Relaxed structures: Ga3Al2P3As2

In Ga3Al2P3As2, one Ga atom in 9 (next to 4 As) was replaced by Si, Zn or In. All runs used one cell of 30 atoms, in which the atoms and the lattice relaxed.

Ga3Al2P3As2 (Cm), relaxed in PBEsol (VASP):
{"group": "Cm", "cell": {"a": 6.782, "b": 3.915, "c": 16.142, "beta": 98.05}, "sites": [["Al", "2a", 0.201, 0, 0.6027], ["Al", "2a", 0.3023, 0.5, 0.4067], ["As", "2a", 0.0484, 0, 0.1459], ["As", "2a", 0.4508, 0, 0.3524], ["Ga", "2a", 0.0997, 0.5, 0.7983], ["Ga", "2a", 0.3996, 0, 0.1995], ["Ga", "2a", 0.4974, 0.5, 0.9928], ["P", "2a", 0.1485, 0.5, 0.9458], ["P", "2a", 0.2505, 0, 0.7508], ["P", "2a", 0.3518, 0.5, 0.5551]]}

Ga3Al2P3As2 (Cm), relaxed in LDA (CP2K):
{"group": "Cm", "cell": {"a": 6.733, "b": 3.888, "c": 16.029, "beta": 98.05}, "sites": [["Al", "2a", 0.1977, 0, 0.5935], ["Al", "2a", 0.2991, 0.5, 0.3975], ["As", "2a", 0.0489, 0.5, 0.6472], ["As", "2a", 0.4511, 0.5, 0.8538], ["Ga", "2a", 0.0025, 0, 0.007], ["Ga", "2a", 0.0998, 0.5, 0.8002], ["Ga", "2a", 0.4008, 0, 0.2018], ["P", "2a", 0.1484, 0, 0.4452], ["P", "2a", 0.25, 0.5, 0.2496], ["P", "2a", 0.3516, 0, 0.0542]]}

Si substituting for Ga (next to 4 As) in Ga3Al2P3As2 (Cm), 1 in 9, relaxed in PBEsol (VASP):
30
Lattice="-0.0032 6.7886 -0.0067 5.8775 -3.3971 -0.0067 -1.9307 -1.1147 -15.9142" pbc="T T T"
Ga 1.984 -1.14 -15.772
Ga 0.037 2.285 -15.77
Ga 3.922 2.286 -15.779
P 3.952 -2.246 -15.061
P 1.981 1.132 -15.07
P 0.011 4.545 -15.07
Ga 3.942 -2.251 -12.69
Ga 1.979 1.138 -12.699
Ga 0.014 4.54 -12.699
P 0.023 0.011 -11.95
P 3.938 0.013 -11.957
P 1.975 3.404 -11.969
Al 0.024 0.008 -9.584
Al 3.936 0.016 -9.591
Al 1.97 3.401 -9.6
P 1.988 -1.129 -8.84
P 0.01 2.269 -8.843
P 3.934 2.284 -8.846
Al 1.973 -1.123 -6.484
Al 0.016 2.273 -6.488
Al 3.931 2.268 -6.491
As 3.936 -2.255 -5.56
As 1.972 1.139 -5.642
As 0.013 4.534 -5.642
Si 3.918 -2.265 -3.173
Ga 1.958 1.134 -3.224
Ga 0.001 4.524 -3.224
As -0.036 0.022 -2.335
As 3.918 -0.044 -2.342
As 1.996 3.416 -2.337

Si substituting for Ga (next to 4 As) in Ga3Al2P3As2 (Cm), 1 in 9, relaxed in LDA (CP2K):
30
Lattice="-0.0072 6.7437 -0.0073 5.8366 -3.3781 -0.0073 -1.9133 -1.1046 -15.7953" pbc="T T T"
Ga 1.974 -1.132 -15.659
Ga 0.039 2.272 -15.656
Ga 3.895 2.271 -15.667
P 3.926 -2.232 -14.952
P 1.968 1.124 -14.96
P 0.01 4.516 -14.96
Ga 3.914 -2.239 -12.598
Ga 1.964 1.129 -12.607
Ga 0.012 4.51 -12.607
P 0.022 0.01 -11.858
P 3.909 0.01 -11.865
P 1.958 3.38 -11.876
Al 0.025 0.008 -9.513
Al 3.908 0.013 -9.52
Al 1.955 3.378 -9.529
P 1.974 -1.122 -8.77
P 0.009 2.254 -8.772
P 3.904 2.266 -8.777
Al 1.96 -1.115 -6.43
Al 0.018 2.259 -6.434
Al 3.903 2.251 -6.438
As 1.958 1.131 -5.604
As 0.011 4.504 -5.604
As 3.91 -2.241 -5.524
Ga 1.948 1.128 -3.199
Ga 0.003 4.497 -3.199
Si 3.895 -2.25 -3.149
As -0.032 0.022 -2.321
As 3.892 -0.044 -2.328
As 1.981 3.393 -2.322

Zn substituting for Ga (next to 4 As) in Ga3Al2P3As2 (Cm), 1 in 9, relaxed in PBEsol (VASP):
30
Lattice="-0.0001 6.7552 -0.0003 5.8501 -3.3777 -0.0003 -1.949 -1.1252 -16.0572" pbc="T T T"
Ga 1.95 -1.116 -15.94
Ga -0.008 2.247 -15.94
Ga 3.909 2.246 -15.94
P 3.895 -2.255 -15.176
P 1.95 1.132 -15.172
P 0.006 4.501 -15.172
Ga 3.901 -2.251 -12.821
Ga 1.953 1.129 -12.816
Ga 0.004 4.504 -12.816
P 0.001 0.002 -12.054
P 3.903 0 -12.054
P 1.954 3.38 -12.05
Al -0.002 0.003 -9.686
Al 3.901 -0.003 -9.686
Al 1.955 3.38 -9.683
P 1.946 -1.121 -8.918
P 3.902 2.245 -8.919
P 0.006 2.255 -8.919
Al 1.963 -1.132 -6.546
Al -0.012 2.245 -6.547
Al 3.901 2.266 -6.547
As 3.901 -2.252 -5.657
As 1.95 1.126 -5.648
As 0.001 4.504 -5.648
Zn 3.898 -2.253 -3.265
Ga 1.948 1.125 -3.203
Ga -0.002 4.502 -3.203
As -0.028 0.014 -2.324
As 3.898 -0.031 -2.324
As 1.975 3.392 -2.324

Zn substituting for Ga (next to 4 As) in Ga3Al2P3As2 (Cm), 1 in 9, relaxed in LDA (CP2K):
30
Lattice="0 6.7081 -0.0001 5.8094 -3.3541 -0.0001 -1.936 -1.1177 -15.9349" pbc="T T T"
Ga 1.935 -1.109 -15.824
Ga -0.008 2.231 -15.824
Ga 3.88 2.23 -15.824
P 3.867 -2.239 -15.061
P 1.936 1.124 -15.058
P 0.004 4.469 -15.058
Ga 3.871 -2.237 -12.721
Ga 1.936 1.119 -12.717
Ga 0.001 4.471 -12.717
P -0.002 0 -11.957
P 3.872 -0.002 -11.957
P 1.937 3.354 -11.952
Al -0.003 0.002 -9.608
Al 3.873 -0.003 -9.608
Al 1.94 3.356 -9.605
P 1.932 -1.114 -8.845
P 0.006 2.239 -8.846
P 3.874 2.23 -8.846
Al 1.95 -1.124 -6.49
Al -0.012 2.229 -6.49
Al 3.874 2.251 -6.49
As 3.874 -2.235 -5.618
As 1.937 1.119 -5.61
As 0.001 4.473 -5.61
Zn 3.874 -2.235 -3.243
Ga 1.937 1.119 -3.181
Ga 0.001 4.472 -3.181
As -0.027 0.016 -2.313
As 3.874 -0.031 -2.314
As 1.966 3.371 -2.313

In substituting for Ga (next to 4 As) in Ga3Al2P3As2 (Cm), 1 in 9, relaxed in PBEsol (VASP):
30
Lattice="-0.0002 6.8162 -0.0001 5.9029 -3.4082 -0.0001 -1.967 -1.1357 -16.068" pbc="T T T"
Ga 1.967 -1.12 -15.916
Ga -0.012 2.265 -15.916
Ga 3.949 2.263 -15.916
P 3.926 -2.277 -15.177
P 1.968 1.147 -15.17
P 0.009 4.539 -15.17
Ga 3.932 -2.274 -12.82
Ga 1.969 1.143 -12.81
Ga 0.006 4.542 -12.81
P -0.002 0.003 -12.066
P 3.936 -0.003 -12.066
P 1.972 3.411 -12.053
Al -0.005 0.003 -9.697
Al 3.936 -0.006 -9.698
Al 1.973 3.411 -9.688
P 1.957 -1.128 -8.942
P 0.01 2.278 -8.942
P 3.937 2.259 -8.942
Al 1.943 -1.121 -6.57
Al 3.936 2.243 -6.57
Al 0.024 2.286 -6.57
As 3.935 -2.273 -5.829
As 1.967 1.137 -5.659
As 0 4.543 -5.659
In 3.936 -2.272 -3.242
Ga 1.967 1.136 -3.2
Ga 0 4.543 -3.2
As 0.095 -0.056 -2.292
As 3.934 0.11 -2.292
As 1.873 3.354 -2.292

In substituting for Ga (next to 4 As) in Ga3Al2P3As2 (Cm), 1 in 9, relaxed in LDA (CP2K):
30
Lattice="-0.0001 6.7675 -0.0001 5.8607 -3.3838 -0.0001 -1.9532 -1.1277 -15.9536" pbc="T T T"
Ga 1.952 -1.112 -15.805
Ga -0.013 2.248 -15.805
Ga 3.92 2.247 -15.805
P 3.898 -2.261 -15.069
P 1.953 1.138 -15.062
P 0.009 4.506 -15.062
Ga 3.901 -2.259 -12.728
Ga 1.953 1.133 -12.718
Ga 0.004 4.508 -12.718
P -0.004 0.001 -11.976
P 3.906 -0.004 -11.976
P 1.956 3.385 -11.962
Al -0.005 0.003 -9.627
Al 3.907 -0.005 -9.627
Al 1.959 3.387 -9.617
P 1.944 -1.12 -8.875
P 3.909 2.243 -8.875
P 0.009 2.261 -8.875
Al 1.931 -1.113 -6.519
Al 3.909 2.229 -6.519
Al 0.023 2.269 -6.519
As 3.907 -2.256 -5.789
As 1.954 1.129 -5.626
As 0.001 4.511 -5.626
In 3.909 -2.255 -3.218
Ga 1.955 1.129 -3.183
Ga 0.002 4.512 -3.183
As 0.097 -0.055 -2.279
As 3.908 0.111 -2.28
As 1.86 3.33 -2.279
